Relaxed structures: CaGa4O7

Shear strain was applied to CaGa4O7 between [100] and [010]. The strain is the decrease of the right angle between them, in hundredths of a radian. Only the atoms relaxed in the strained cells.

CaGa4O7 (C2/c), +1.5% shear strain between [100] and [010], relaxed in PBEsol (VASP):
{"group": "P-1", "cell": {"a": 5.619, "b": 7.934, "c": 8.046, "alpha": 69.69, "beta": 77.86, "gamma": 77.94}, "sites": [["Ca", "2i", 0.2505, 0.2083, 0.7946], ["Ga", "2i", 0.185, 0.0744, 0.2436], ["Ga", "2i", 0.2421, 0.4429, 0.3162], ["Ga", "2i", 0.2583, 0.6854, 0.5565], ["Ga", "2i", 0.3144, 0.7539, 0.9254], ["O", "2i", 0.0779, 0.2436, 0.3699], ["O", "2i", 0.0954, 0.9535, 0.8208], ["O", "2i", 0.134, 0.6364, 0.1358], ["O", "2i", 0.2495, 0.4623, 0.5367], ["O", "2i", 0.367, 0.8631, 0.3603], ["O", "2i", 0.4041, 0.1819, 0.0469], ["O", "2i", 0.421, 0.6306, 0.7538]]}

CaGa4O7 (C2/c), +3% shear strain between [100] and [010], relaxed in PBEsol (VASP):
{"group": "P-1", "cell": {"a": 5.619, "b": 7.878, "c": 8.103, "alpha": 69.68, "beta": 77.81, "gamma": 77.98}, "sites": [["Ca", "2i", 0.2511, 0.2099, 0.796], ["Ga", "2i", 0.1846, 0.0744, 0.2423], ["Ga", "2i", 0.2422, 0.4426, 0.3171], ["Ga", "2i", 0.2585, 0.6863, 0.5562], ["Ga", "2i", 0.3143, 0.7524, 0.9254], ["O", "2i", 0.0773, 0.2422, 0.3702], ["O", "2i", 0.0954, 0.9536, 0.8221], ["O", "2i", 0.1345, 0.6347, 0.1353], ["O", "2i", 0.2489, 0.4618, 0.5363], ["O", "2i", 0.3673, 0.8626, 0.3587], ["O", "2i", 0.4038, 0.1834, 0.0471], ["O", "2i", 0.4204, 0.6307, 0.7526]]}

CaGa4O7 (C2/c), +4.5% shear strain between [100] and [010], relaxed in PBEsol (VASP):
{"group": "P-1", "cell": {"a": 5.619, "b": 7.822, "c": 8.159, "alpha": 69.67, "beta": 77.77, "gamma": 78.02}, "sites": [["Ca", "2i", 0.2517, 0.2115, 0.7973], ["Ga", "2i", 0.1839, 0.0743, 0.2412], ["Ga", "2i", 0.242, 0.4425, 0.318], ["Ga", "2i", 0.2589, 0.6872, 0.5558], ["Ga", "2i", 0.3144, 0.751, 0.9253], ["O", "2i", 0.0765, 0.2409, 0.3705], ["O", "2i", 0.0956, 0.9537, 0.8232], ["O", "2i", 0.1351, 0.6332, 0.1347], ["O", "2i", 0.2483, 0.4612, 0.5359], ["O", "2i", 0.3674, 0.8618, 0.357], ["O", "2i", 0.4032, 0.1848, 0.0474], ["O", "2i", 0.42, 0.6307, 0.7513]]}
